Relaxed structures: SnO

The amount of Tl in SnO was varied, by putting it in place of one Sn atom in cells of 40, 16 and 8 atoms. In each cell the atoms and the lattice relaxed.

SnO (P4/nmm), relaxed in LDA (VASP):
{"group": "P4/nmm", "origin": 2, "cell": {"a": 3.77, "c": 4.643}, "sites": [["O", "2a", 0.25, 0.75, 0], ["Sn", "2c", 0.25, 0.25, 0.7524]]}

Tl substituting for Sn in SnO (P4/nmm), 5% Tl, relaxed in r2SCAN+rVV10 (our DFT code):
{"group": "I4", "cell": {"a": 11.97, "c": 9.559}, "sites": [["O", "8c", 0.0463, 0.8491, 0.351], ["O", "8c", 0.0526, 0.8399, 0.8596], ["O", "8c", 0.0529, 0.3542, 0.8494], ["O", "8c", 0.0537, 0.3503, 0.3526], ["O", "8c", 0.2459, 0.7499, 0.3453], ["Sn", "2a", 0, 0, 0.2313], ["Sn", "4b", 0, 0.5, 0.4712], ["Sn", "8c", 0.0969, 0.6995, 0.2294], ["Sn", "8c", 0.0987, 0.7009, 0.7322], ["Sn", "8c", 0.0996, 0.1987, 0.9693], ["Sn", "8c", 0.1039, 0.2005, 0.4692], ["Tl", "2a", 0, 0, 0.6943]]}

Tl substituting for Sn in SnO (P4/nmm), 5% Tl, relaxed in rVV10 (our DFT code):
{"group": "I4", "cell": {"a": 12.281, "c": 9.913}, "sites": [["O", "8c", 0.0458, 0.8491, 0.3509], ["O", "8c", 0.0528, 0.8395, 0.8594], ["O", "8c", 0.0529, 0.3546, 0.8487], ["O", "8c", 0.054, 0.3502, 0.3532], ["O", "8c", 0.2453, 0.7499, 0.345], ["Sn", "2a", 0, 0, 0.2336], ["Sn", "4b", 0, 0.5, 0.4686], ["Sn", "8c", 0.0967, 0.6995, 0.2319], ["Sn", "8c", 0.099, 0.7008, 0.7347], ["Sn", "8c", 0.0996, 0.1989, 0.9669], ["Sn", "8c", 0.1039, 0.1999, 0.467], ["Tl", "2a", 0, 0, 0.6986]]}

Tl substituting for Sn in SnO (P4/nmm), 5% Tl, relaxed in LDA (SIESTA):
{"group": "I4", "cell": {"a": 11.996, "c": 9.371}, "sites": [["O", "8c", 0.0472, 0.8493, 0.3515], ["O", "8c", 0.0521, 0.8421, 0.8569], ["O", "8c", 0.0523, 0.3532, 0.8494], ["O", "8c", 0.0529, 0.3503, 0.3522], ["O", "8c", 0.2467, 0.7496, 0.3461], ["Sn", "2a", 0, 0, 0.2275], ["Sn", "4b", 0, 0.5, 0.4752], ["Sn", "8c", 0.097, 0.6998, 0.2254], ["Sn", "8c", 0.0991, 0.7009, 0.7278], ["Sn", "8c", 0.0997, 0.1989, 0.9726], ["Sn", "8c", 0.1033, 0.2001, 0.4744], ["Tl", "2a", 0, 0, 0.6963]]}

Tl substituting for Sn in SnO (P4/nmm), 12.5% Tl, relaxed in r2SCAN+rVV10 (our DFT code):
{"group": "I4mm", "cell": {"a": 7.579, "c": 9.531}, "sites": [["O", "8d", 0, 0.2448, 0.5009], ["O", "8d", 0, 0.2643, 0.9909], ["Sn", "2a", 0, 0, 0.6185], ["Sn", "4b", 0, 0.5, 0.114], ["Sn", "8c", 0.2466, 0.2466, 0.8814], ["Tl", "2a", 0, 0, 0.1604]]}

Tl substituting for Sn in SnO (P4/nmm), 12.5% Tl, relaxed in rVV10 (our DFT code):
{"group": "I4mm", "cell": {"a": 7.779, "c": 9.886}, "sites": [["O", "8d", 0, 0.2444, 0.5017], ["O", "8d", 0, 0.2649, 0.9909], ["Sn", "2a", 0, 0, 0.6165], ["Sn", "4b", 0, 0.5, 0.1114], ["Sn", "8c", 0.2471, 0.2471, 0.8838], ["Tl", "2a", 0, 0, 0.155]]}

Tl substituting for Sn in SnO (P4/nmm), 12.5% Tl, relaxed in LDA (SIESTA):
{"group": "I4mm", "cell": {"a": 7.59, "c": 9.356}, "sites": [["O", "8d", 0, 0.2455, 0.5004], ["O", "8d", 0, 0.2614, 0.9935], ["Sn", "2a", 0, 0, 0.6227], ["Sn", "4b", 0, 0.5, 0.1187], ["Sn", "8c", 0.2473, 0.2473, 0.8771], ["Tl", "2a", 0, 0, 0.1562]]}

Tl substituting for Sn in SnO (P4/nmm), 25% Tl, relaxed in r2SCAN+rVV10 (our DFT code):
{"group": "I4mm", "cell": {"a": 5.373, "c": 9.561}, "sites": [["O", "8c", 0.2427, 0.2427, 0.2423], ["Sn", "2a", 0, 0, 0.3553], ["Sn", "4b", 0, 0.5, 0.1348], ["Tl", "2a", 0, 0, 0.9059]]}

Tl substituting for Sn in SnO (P4/nmm), 25% Tl, relaxed in rVV10 (our DFT code):
{"group": "I4mm", "cell": {"a": 5.519, "c": 9.89}, "sites": [["O", "8c", 0.2423, 0.2423, 0.2429], ["Sn", "2a", 0, 0, 0.3523], ["Sn", "4b", 0, 0.5, 0.1366], ["Tl", "2a", 0, 0, 0.9027]]}

Tl substituting for Sn in SnO (P4/nmm), 25% Tl, relaxed in LDA (VASP):
{"group": "I4mm", "cell": {"a": 5.33, "c": 9.36}, "sites": [["O", "8c", 0.2437, 0.2437, 0.2433], ["Sn", "2a", 0, 0, 0.3597], ["Sn", "4b", 0, 0.5, 0.1314], ["Tl", "2a", 0, 0, 0.9045]]}
